Relaxed structures: Sc2Zn3Si

One point defect at a time was put into Sc2Zn3Si: Si vacancy; Sc vacancy (next to 2 Sc, 4 Si and 8 Zn); Sc vacancy (next to 2 Sc, 2 Si and 10 Zn). The perfect cell has 36 atoms. Its lattice was held, and the atoms relaxed.

Sc2Zn3Si (Fmmm), relaxed in r2SCAN+D3(BJ)-ATM:
{"group": "Fmmm", "cell": {"a": 6.469, "b": 8.418, "c": 14.557}, "sites": [["Sc", "8f", 0.25, 0.25, 0.25], ["Sc", "8g", 0.2474, 0, 0], ["Si", "8i", 0, 0, 0.3339], ["Zn", "8i", 0, 0, 0.1669], ["Zn", "16m", 0, 0.2482, 0.4168]]}

A neutral Si vacancy in Sc2Zn3Si (Fmmm), 36-atom cell, relaxed in r2SCAN:
{"group": "Fmm2", "cell": {"a": 8.447, "b": 19.552, "c": 14.606}, "sites": [["Sc", "8b", 0.25, 0.25, 0.0816], ["Sc", "8c", 0, 0.0826, 0.3344], ["Sc", "8c", 0, 0.0843, 0.8357], ["Sc", "8c", 0, 0.2494, 0.3354], ["Sc", "16e", 0.2492, 0.0836, 0.0814], ["Si", "4a", 0, 0, 0.0001], ["Si", "8c", 0, 0.1618, 0.5013], ["Si", "8c", 0, 0.1714, 0.1676], ["Zn", "4a", 0, 0, 0.1676], ["Zn", "4a", 0, 0, 0.5066], ["Zn", "8c", 0, 0.161, 0.0006], ["Zn", "8c", 0, 0.1786, 0.6673], ["Zn", "8d", 0.2399, 0, 0.7462], ["Zn", "8d", 0.2488, 0, 0.9154], ["Zn", "16e", 0.2485, 0.1714, 0.4163], ["Zn", "16e", 0.2497, 0.1564, 0.7492]]}

A neutral Si vacancy in Sc2Zn3Si (Fmmm), 36-atom cell, relaxed in PBEsol:
{"group": "Fmm2", "cell": {"a": 8.42, "b": 19.175, "c": 14.565}, "sites": [["Sc", "8b", 0.25, 0.25, 0.0819], ["Sc", "8c", 0, 0.0826, 0.3342], ["Sc", "8c", 0, 0.0843, 0.8351], ["Sc", "8c", 0, 0.2496, 0.335], ["Sc", "16e", 0.2493, 0.0836, 0.0819], ["Si", "4a", 0, 0, 0.0001], ["Si", "8c", 0, 0.1622, 0.5012], ["Si", "8c", 0, 0.1708, 0.1674], ["Zn", "4a", 0, 0, 0.1677], ["Zn", "4a", 0, 0, 0.5064], ["Zn", "8c", 0, 0.161, 0.0003], ["Zn", "8c", 0, 0.1786, 0.6673], ["Zn", "8d", 0.2393, 0, 0.7461], ["Zn", "8d", 0.249, 0, 0.9154], ["Zn", "16e", 0.2486, 0.1709, 0.4164], ["Zn", "16e", 0.2498, 0.1578, 0.7494]]}

A neutral Si vacancy in Sc2Zn3Si (Fmmm), 36-atom cell, relaxed in r2SCAN+D3(BJ)-ATM:
{"group": "Fmm2", "cell": {"a": 8.418, "b": 19.407, "c": 14.557}, "sites": [["Sc", "8b", 0.25, 0.25, 0.0816], ["Sc", "8c", 0, 0.0825, 0.3344], ["Sc", "8c", 0, 0.0842, 0.8352], ["Sc", "8c", 0, 0.2495, 0.3354], ["Sc", "16e", 0.2497, 0.0836, 0.0817], ["Si", "4a", 0, 0, 0.0001], ["Si", "8c", 0, 0.1618, 0.5013], ["Si", "8c", 0, 0.1714, 0.1676], ["Zn", "4a", 0, 0, 0.1676], ["Zn", "4a", 0, 0, 0.5066], ["Zn", "8c", 0, 0.1609, 0.0006], ["Zn", "8c", 0, 0.1787, 0.6673], ["Zn", "8d", 0.2397, 0, 0.7461], ["Zn", "8d", 0.2488, 0, 0.9154], ["Zn", "16e", 0.2485, 0.1713, 0.4163], ["Zn", "16e", 0.2497, 0.1566, 0.7492]]}

A neutral Sc vacancy (next to 2 Sc, 4 Si and 8 Zn) in Sc2Zn3Si (Fmmm), 36-atom cell, relaxed in r2SCAN:
{"group": "F222", "cell": {"a": 8.447, "b": 14.606, "c": 19.552}, "sites": [["Sc", "4c", 0.25, 0.25, 0.25], ["Sc", "8g", 0, 0, 0.0831], ["Sc", "8g", 0, 0, 0.2509], ["Sc", "8g", 0, 0, 0.4139], ["Sc", "8h", 0.25, 0.25, 0.0848], ["Sc", "8h", 0.25, 0.25, 0.5867], ["Si", "8f", 0, 0.1661, 0.5], ["Si", "16k", 0.002, 0.1649, 0.1678], ["Zn", "8f", 0, 0.1673, 0], ["Zn", "16k", 0.0046, 0.1689, 0.6755], ["Zn", "16k", 0.2468, 0.0853, 0.8246], ["Zn", "16k", 0.2473, 0.083, 0.4926], ["Zn", "16k", 0.25, 0.0826, 0.1606]]}

A neutral Sc vacancy (next to 2 Sc, 4 Si and 8 Zn) in Sc2Zn3Si (Fmmm), 36-atom cell, relaxed in PBEsol:
{"group": "F222", "cell": {"a": 8.42, "b": 14.565, "c": 19.175}, "sites": [["Sc", "4c", 0.25, 0.25, 0.25], ["Sc", "8g", 0, 0, 0.0831], ["Sc", "8g", 0, 0, 0.2509], ["Sc", "8g", 0, 0, 0.4139], ["Sc", "8h", 0.25, 0.25, 0.0847], ["Sc", "8h", 0.25, 0.25, 0.5865], ["Si", "8f", 0, 0.1661, 0.5], ["Si", "16k", 0.0023, 0.165, 0.1676], ["Zn", "8f", 0, 0.1672, 0], ["Zn", "16k", 0.0044, 0.1688, 0.6751], ["Zn", "16k", 0.247, 0.085, 0.8269], ["Zn", "16k", 0.2475, 0.0831, 0.4945], ["Zn", "16k", 0.2496, 0.0827, 0.3376]]}

A neutral Sc vacancy (next to 2 Sc, 4 Si and 8 Zn) in Sc2Zn3Si (Fmmm), 36-atom cell, relaxed in r2SCAN+D3(BJ)-ATM:
{"group": "F222", "cell": {"a": 8.418, "b": 14.557, "c": 19.407}, "sites": [["Sc", "4c", 0.25, 0.25, 0.25], ["Sc", "8g", 0, 0, 0.0831], ["Sc", "8g", 0, 0, 0.2509], ["Sc", "8g", 0, 0, 0.4138], ["Sc", "8h", 0.25, 0.25, 0.0848], ["Sc", "8h", 0.25, 0.25, 0.5868], ["Si", "8f", 0, 0.1661, 0.5], ["Si", "16k", 0.0019, 0.1649, 0.1681], ["Zn", "8f", 0, 0.1674, 0], ["Zn", "16k", 0.0048, 0.169, 0.6759], ["Zn", "16k", 0.2468, 0.0852, 0.825], ["Zn", "16k", 0.2473, 0.083, 0.493], ["Zn", "16k", 0.2499, 0.0827, 0.3391]]}

A neutral Sc vacancy (next to 2 Sc, 2 Si and 10 Zn) in Sc2Zn3Si (Fmmm), 36-atom cell, relaxed in r2SCAN:
{"group": "Fmm2", "cell": {"a": 8.447, "b": 14.606, "c": 19.552}, "sites": [["Sc", "4a", 0, 0, 0.0807], ["Sc", "4a", 0, 0, 0.253], ["Sc", "4a", 0, 0, 0.4171], ["Sc", "4a", 0, 0, 0.584], ["Sc", "4a", 0, 0, 0.7514], ["Sc", "8b", 0.25, 0.25, 0.081], ["Sc", "8b", 0.25, 0.25, 0.2521], ["Sc", "8b", 0.25, 0.25, 0.4172], ["Si", "8c", 0, 0.1656, 0.1715], ["Si", "8c", 0, 0.1659, 0.841], ["Si", "8c", 0, 0.168, 0.5005], ["Zn", "8c", 0, 0.1606, 0.9851], ["Zn", "8c", 0, 0.167, 0.3326], ["Zn", "8c", 0, 0.1681, 0.661], ["Zn", "16e", 0.2456, 0.0826, 0.835], ["Zn", "16e", 0.248, 0.0828, 0.5023], ["Zn", "16e", 0.248, 0.0835, 0.1658]]}

A neutral Sc vacancy (next to 2 Sc, 2 Si and 10 Zn) in Sc2Zn3Si (Fmmm), 36-atom cell, relaxed in PBEsol:
{"group": "Fmm2", "cell": {"a": 8.42, "b": 14.565, "c": 19.175}, "sites": [["Sc", "4a", 0, 0, 0.0803], ["Sc", "4a", 0, 0, 0.2529], ["Sc", "4a", 0, 0, 0.417], ["Sc", "4a", 0, 0, 0.584], ["Sc", "4a", 0, 0, 0.7516], ["Sc", "8b", 0.25, 0.25, 0.0814], ["Sc", "8b", 0.25, 0.25, 0.2518], ["Sc", "8b", 0.25, 0.25, 0.4172], ["Si", "8c", 0, 0.1654, 0.1713], ["Si", "8c", 0, 0.1664, 0.8398], ["Si", "8c", 0, 0.168, 0.5009], ["Zn", "8c", 0, 0.1613, 0.9864], ["Zn", "8c", 0, 0.1666, 0.332], ["Zn", "8c", 0, 0.1678, 0.6613], ["Zn", "16e", 0.2455, 0.0826, 0.8357], ["Zn", "16e", 0.2481, 0.0828, 0.5017], ["Zn", "16e", 0.2482, 0.0833, 0.1656]]}

A neutral Sc vacancy (next to 2 Sc, 2 Si and 10 Zn) in Sc2Zn3Si (Fmmm), 36-atom cell, relaxed in r2SCAN+D3(BJ)-ATM:
{"group": "Fmm2", "cell": {"a": 8.418, "b": 14.557, "c": 19.407}, "sites": [["Sc", "4a", 0, 0, 0.0805], ["Sc", "4a", 0, 0, 0.253], ["Sc", "4a", 0, 0, 0.4171], ["Sc", "4a", 0, 0, 0.584], ["Sc", "4a", 0, 0, 0.7516], ["Sc", "8b", 0.25, 0.25, 0.0811], ["Sc", "8b", 0.25, 0.25, 0.252], ["Sc", "8b", 0.25, 0.25, 0.4172], ["Si", "8c", 0, 0.1656, 0.1715], ["Si", "8c", 0, 0.1659, 0.8407], ["Si", "8c", 0, 0.168, 0.5008], ["Zn", "8c", 0, 0.1606, 0.9851], ["Zn", "8c", 0, 0.167, 0.3323], ["Zn", "8c", 0, 0.168, 0.661], ["Zn", "16e", 0.2455, 0.0825, 0.8355], ["Zn", "16e", 0.248, 0.0835, 0.1658], ["Zn", "16e", 0.248, 0.0828, 0.5019]]}
